Relaxed structures: Mo2CoS4

Films of Mo2CoS4 with (100) faces were cut to different thicknesses. Each has the bulk's composition, and bare surfaces. The in-plane lattice was held at the bulk's, and all atoms relaxed.

The (100) surface of Mo2CoS4 (C2/m), 5.6 Å film, relaxed in PBE (Quantum ESPRESSO):
7
Lattice="3.2031 0 0 0 5.9209 0 0 0 18.386" pbc="T T F"
Mo 0 5.645 6.858
S 1.602 4.36 7.791
S 0 1.654 7.879
Co 1.602 2.594 9.193
S 0 3.535 10.506
S 1.602 0.829 10.595
Mo 0 5.464 11.528

The (100) surface of Mo2CoS4 (C2/m), 16.9 Å film, relaxed in PBE (Quantum ESPRESSO):
21
Lattice="3.2031 0 0 0 5.9209 0 0 0 29.6371" pbc="T T F"
Mo 0 5.65 6.867
S 0 1.715 7.819
S 1.602 4.411 7.879
Co 1.602 2.595 9.152
S 1.602 0.497 10.294
S 0 3.417 10.671
Mo 0 5.701 11.908
Mo 1.602 2.053 12.11
S 1.602 4.352 13.342
S 0 1.306 13.715
Co 0 5.189 14.819
S 0 3.151 15.922
S 1.602 0.104 16.295
Mo 1.602 2.404 17.527
Mo 0 4.677 17.729
S 0 1.04 18.966
S 1.602 3.96 19.343
Co 1.602 1.861 20.485
S 1.602 0.046 21.758
S 0 2.742 21.818
Mo 0 4.728 22.77
